PtPbSeTe (P4/mmm)

PtPbSeTe was modelled from SnGeSeTe (P4/mmm; itself made from GeSe by substitution) by replacing Sn by Pt, then replacing Ge by Pb.

r2SCAN: meta-GGA DFT (our DFT code), gave the structure
PBEsol: plane-wave DFT (our DFT code), relaxed for itself
r2SCAN+SOC: meta-GGA DFT (our DFT code), relaxed for itself
PET-OMAD-S: machine-learned potential, relaxed for itself

Computing times, on virtual CPUs of a shared Intel Xeon (Granite Rapids) server
Method | k-points | One run
r2SCAN (our DFT code) | 9×9×6 | 1.7 min on 1 CPU
r2SCAN (GPAW) | 9×9×6 | not given
PBEsol (our DFT code) | 9×9×6 | 39 s on 1 CPU
r2SCAN+SOC (our DFT code) | 9×9×6 | 3.5 min on 2 CPUs
PET-OMAD-S | n/a | under 1 s on 1 CPU
One run is the wall time to compute the 4-atom cell from scratch, at fixed geometry with those k-points, plus any analysis of its bands, orbitals and charges, which differs between methods.

A machine-learned potential finds that this structure, once disturbed, distorts and gains at least 128 meV per atom. The density of states is a broadened average over interpolated bands, and can be 20% or more from the value at the Fermi level itself.

data_PtPbSeTe
_symmetry_space_group_name_H-M 'P4/mmm'
_symmetry_Int_Tables_number 123
_cell_length_a 4.079
_cell_length_b 4.079
_cell_length_c 5.953
_cell_angle_alpha 90
_cell_angle_beta 90
_cell_angle_gamma 90
loop_
_atom_site_label
_atom_site_fract_x
_atom_site_fract_y
_atom_site_fract_z
Pb1 0 0 0
Se1 0.5 0.5 0
Pt1 0.5 0.5 0.5
Te1 0 0 0.5

At 0 K, PBEsol finds it unstable, with imaginary vibration at the zone centre (down to 66i cm⁻¹).

Property | Method and value
Formation energy (eV/atom) | r2SCAN gives −0.148, PBEsol gives −0.081, r2SCAN+SOC gives −0.077, PET-OMAD-S gives −0.075
Volume per atom (Å³) | r2SCAN gives 24.77, PBEsol gives 23.94, r2SCAN+SOC gives 24.69, PET-OMAD-S gives 23.88
Bulk modulus (GPa) | PBEsol gives 81, PET-OMAD-S gives 83
Density of states at E_F (states/eV per atom) | r2SCAN gives 0.42, PBEsol gives 0.42, r2SCAN+SOC gives 0.44
Shear modulus (GPa) | PBEsol gives 32, PET-OMAD-S gives 26
Highest phonon at Γ (cm⁻¹) | PBEsol gives 177, PET-OMAD-S gives 173

It has no band gap in r2SCAN.